Ag2InScF6 (Fm-3m)

Ag2InScF6 was modelled from Tl2InGaF6 (Fm-3m) by replacing Ga by Sc, then replacing Tl by Ag.

How was it computed?
VASP relaxed the cell in PBEsol, with PBE PAW potentials (F, Sc_sv, Ag, In_d), a 520 eV cutoff, Gaussian smearing of 0.1 eV. A copy was also relaxed with the machine-learned potential PET-MAD-S 1.6.

Computing times, on virtual CPUs of a shared server
Method | k-points | One run
PBEsol (VASP) | 6×6×6 | 2.2 min on 1 CPU
r2SCAN (VASP) | 6×6×6 | 9.1 min on 1 CPU
PET-MAD-S 1.6 | n/a | under 1 s on 1 CPU
One run is the wall time to compute the 10-atom cell from scratch, at fixed geometry with those k-points, plus any analysis of its bands, orbitals and charges, which differs between methods.

A machine-learned potential finds that this structure, once disturbed, distorts and gains at least 213 meV per atom.

Where are the atoms?
data_Ag2InScF6
_symmetry_space_group_name_H-M 'Fm-3m'
_symmetry_Int_Tables_number 225
_cell_length_a 8.557
_cell_length_b 8.557
_cell_length_c 8.557
_cell_angle_alpha 90
_cell_angle_beta 90
_cell_angle_gamma 90
loop_
_atom_site_label
_atom_site_fract_x
_atom_site_fract_y
_atom_site_fract_z
F1 0 0 0.2646
Sc1 0 0 0.5
In1 0 0 0
Ag1 0.25 0.25 0.25

Sc has 6 F at 2.01 Å; In has 6 F at 2.26 Å.

What does the calculation predict?
Method | Band gap (eV) | Formation energy (eV/atom) | Volume per atom (Å³)
PBEsol | 0.26 | −2.109 | 15.67
PET-MAD-S 1.6 | n/a | −2.365 | 16.00

What is known of its stability?
At 0 K, PET-MAD-S 1.6 finds it unstable, with imaginary vibration at the zone centre (down to 112i cm⁻¹).